Relaxed structures: MnTeS2

Biaxial strain was applied to MnTeS2 in the (0001) plane. Positive strain is tensile. Indices refer to the conventional cell of the ordered crystal (R-3m). The atoms and the rest of the lattice relaxed, so that the only stress is the imposed one.

MnTeS2 (R-3m), spin-polarized, relaxed in PBEsol (VASP):
{"group": "R-3m", "cell": {"a": 3.35, "c": 23.503}, "sites": [["Mn", "3a", 0, 0, 0], ["S", "6c", 0, 0, 0.386], ["Te", "3b", 0, 0, 0.5]]}

MnTeS2 (R-3m), spin-polarized, relaxed in LDA (our DFT code):
{"group": "R-3m", "cell": {"a": 3.32, "c": 23.307}, "sites": [["Mn", "3a", 0, 0, 0], ["S", "6c", 0, 0, 0.3857], ["Te", "3b", 0, 0, 0.5]]}

MnTeS2 (R-3m), spin-polarized, relaxed in r2SCAN (our DFT code) (doubtful):
{"group": "R-3m", "cell": {"a": 3.604, "c": 23.571}, "sites": [["Mn", "3a", 0, 0, 0], ["S", "6c", 0, 0, 0.3893], ["Te", "3b", 0, 0, 0.5]]}

MnTeS2 (R-3m), -2% biaxial strain in the (0001) plane, spin-polarized, relaxed in PBEsol (VASP):
{"group": "R-3m", "cell": {"a": 3.283, "c": 23.792}, "sites": [["Mn", "3a", 0, 0, 0], ["S", "6c", 0, 0, 0.3866], ["Te", "3b", 0, 0, 0.5]]}

MnTeS2 (R-3m), -2% biaxial strain in the (0001) plane, spin-polarized, relaxed in LDA (our DFT code):
{"group": "R-3m", "cell": {"a": 3.253, "c": 23.599}, "sites": [["Mn", "3a", 0, 0, 0], ["S", "6c", 0, 0, 0.3863], ["Te", "3b", 0, 0, 0.5]]}

MnTeS2 (R-3m), -2% biaxial strain in the (0001) plane, spin-polarized, relaxed in r2SCAN (our DFT code) (doubtful):
{"group": "R-3m", "cell": {"a": 3.532, "c": 23.752}, "sites": [["Mn", "3a", 0, 0, 0], ["S", "6c", 0, 0, 0.39], ["Te", "3b", 0, 0, 0.5]]}

MnTeS2 (R-3m), -1% biaxial strain in the (0001) plane, spin-polarized, relaxed in PBEsol (VASP):
{"group": "R-3m", "cell": {"a": 3.317, "c": 23.642}, "sites": [["Mn", "3a", 0, 0, 0], ["S", "6c", 0, 0, 0.3863], ["Te", "3b", 0, 0, 0.5]]}

MnTeS2 (R-3m), -1% biaxial strain in the (0001) plane, spin-polarized, relaxed in LDA (our DFT code):
{"group": "R-3m", "cell": {"a": 3.286, "c": 23.451}, "sites": [["Mn", "3a", 0, 0, 0], ["S", "6c", 0, 0, 0.386], ["Te", "3b", 0, 0, 0.5]]}

MnTeS2 (R-3m), -1% biaxial strain in the (0001) plane, spin-polarized, relaxed in r2SCAN (our DFT code) (doubtful):
{"group": "R-3m", "cell": {"a": 3.568, "c": 23.662}, "sites": [["Mn", "3a", 0, 0, 0], ["S", "6c", 0, 0, 0.3896], ["Te", "3b", 0, 0, 0.5]]}

MnTeS2 (R-3m), +1% biaxial strain in the (0001) plane, spin-polarized, relaxed in PBEsol (VASP):
{"group": "R-3m", "cell": {"a": 3.384, "c": 23.377}, "sites": [["Mn", "3a", 0, 0, 0], ["S", "6c", 0, 0, 0.3857], ["Te", "3b", 0, 0, 0.5]]}

MnTeS2 (R-3m), +1% biaxial strain in the (0001) plane, spin-polarized, relaxed in LDA (our DFT code):
{"group": "R-3m", "cell": {"a": 3.353, "c": 23.188}, "sites": [["Mn", "3a", 0, 0, 0], ["S", "6c", 0, 0, 0.3854], ["Te", "3b", 0, 0, 0.5]]}

MnTeS2 (R-3m), +1% biaxial strain in the (0001) plane, spin-polarized, relaxed in r2SCAN (our DFT code) (doubtful):
{"group": "R-3m", "cell": {"a": 3.64, "c": 23.483}, "sites": [["Mn", "3a", 0, 0, 0], ["S", "6c", 0, 0, 0.389], ["Te", "3b", 0, 0, 0.5]]}

MnTeS2 (R-3m), +2% biaxial strain in the (0001) plane, spin-polarized, relaxed in PBEsol (VASP):
{"group": "R-3m", "cell": {"a": 3.417, "c": 23.259}, "sites": [["Mn", "3a", 0, 0, 0], ["S", "6c", 0, 0, 0.3855], ["Te", "3b", 0, 0, 0.5]]}

MnTeS2 (R-3m), +2% biaxial strain in the (0001) plane, spin-polarized, relaxed in LDA (our DFT code):
{"group": "R-3m", "cell": {"a": 3.386, "c": 23.067}, "sites": [["Mn", "3a", 0, 0, 0], ["S", "6c", 0, 0, 0.385], ["Te", "3b", 0, 0, 0.5]]}

MnTeS2 (R-3m), +2% biaxial strain in the (0001) plane, spin-polarized, relaxed in r2SCAN (our DFT code) (doubtful):
{"group": "R-3m", "cell": {"a": 3.676, "c": 23.394}, "sites": [["Mn", "3a", 0, 0, 0], ["S", "6c", 0, 0, 0.3887], ["Te", "3b", 0, 0, 0.5]]}

MnTeS2 (R-3m), +2% biaxial strain in the (0001) plane, other dimensions held, spin-polarized, relaxed in PBEsol (VASP):
{"group": "R-3m", "cell": {"a": 3.417, "c": 23.504}, "sites": [["Mn", "3a", 0, 0, 0], ["S", "6c", 0, 0, 0.3854], ["Te", "3b", 0, 0, 0.5]]}

MnTeS2 (R-3m), +2% biaxial strain in the (0001) plane, other dimensions held, spin-polarized, relaxed in LDA (our DFT code):
{"group": "R-3m", "cell": {"a": 3.386, "c": 23.317}, "sites": [["Mn", "3a", 0, 0, 0], ["S", "6c", 0, 0, 0.3849], ["Te", "3b", 0, 0, 0.5]]}

MnTeS2 (R-3m), +2% biaxial strain in the (0001) plane, other dimensions held, spin-polarized, relaxed in r2SCAN (our DFT code) (doubtful):
{"group": "R-3m", "cell": {"a": 3.676, "c": 23.573}, "sites": [["Mn", "3a", 0, 0, 0], ["S", "6c", 0, 0, 0.3888], ["Te", "3b", 0, 0, 0.5]]}
